Ca2CuFe2P4 (Ibam)

The starting structure is that of Ba2Cu3P4 (Ibam), with the Cu on one of its sites replaced by Fe, and Ba replaced by Ca.

Method
VASP relaxed the atoms and the lattice in PBE, with PBE PAW potentials (P, Ca_pv, Fe_pv, Cu), a 520 eV cutoff, Gaussian smearing of 0.1 eV and 6×6×6 k-points along the computed cell's own vectors. The spins are collinear and spin–orbit coupling is left out, so no moment has an orbital part. An atom's moment is the part within a sphere round it, so the atoms' moments needn't add up to the cell's.

Computing times, on virtual CPUs of a shared server
Method | k-points | Work | Runs | Total CPU time
PBE (VASP) | 6×6×6 | 1 cell of 18 atoms, relaxed | 5 | 12 h
A total includes any relaxation, mostly from another method's geometry, and further runs for band edges, spin states, other properties or references, whose cells and meshes can differ.

The PBE formation energy is against the pure elements, each relaxed by the same method, and has no fitted corrections. In a test on known compounds, such values lay typically 0.05 eV per atom from measured enthalpies, and over 0.18 in one case of ten. It doesn't show whether the crystal is stable against other compounds.

Structure
The crystal is orthorhombic, Ibam (No. 72), with a = 9.495 Å, b = 11.300 Å, c = 5.425 Å. These and the sites are of the conventional cell, and the computed one has 18 atoms.

Element | Site | Position | Spin moment in PBE (μB)
P | 8j | 0.3673, 0.1346, 0 | 0.00
P | 8j | 0.1170, 0.1418, 0 | 0.00
Ca | 8j | 0.2698, 0.3851, 0 | 0.00
Fe | 8g | 0, 0.2601, 1/4 | 0.00
Cu | 4b | 0, 1/2, 1/4 | 0.00

Results
Net spin moment of the 18-atom cell: PBE gives 0.00 μB
Formation energy: PBE gives −0.734 eV/atom
Volume: PBE gives 16.17 Å³ per atom

In PBE the state given has no atom with a moment of 0.1 μB or more, and no gap or one of under 0.1 eV. Its spins started with sizes of 3 μB on Fe. The crystal was first relaxed from a start with parallel spins, and two other patterns of signs were then tried at that geometry. Both ended with much the same moments as the first. An order that wasn't tried may lie lower. The relaxation kept the symmetry of the atoms and their starting spins. Any distortions of under 0.02 Å were then averaged out.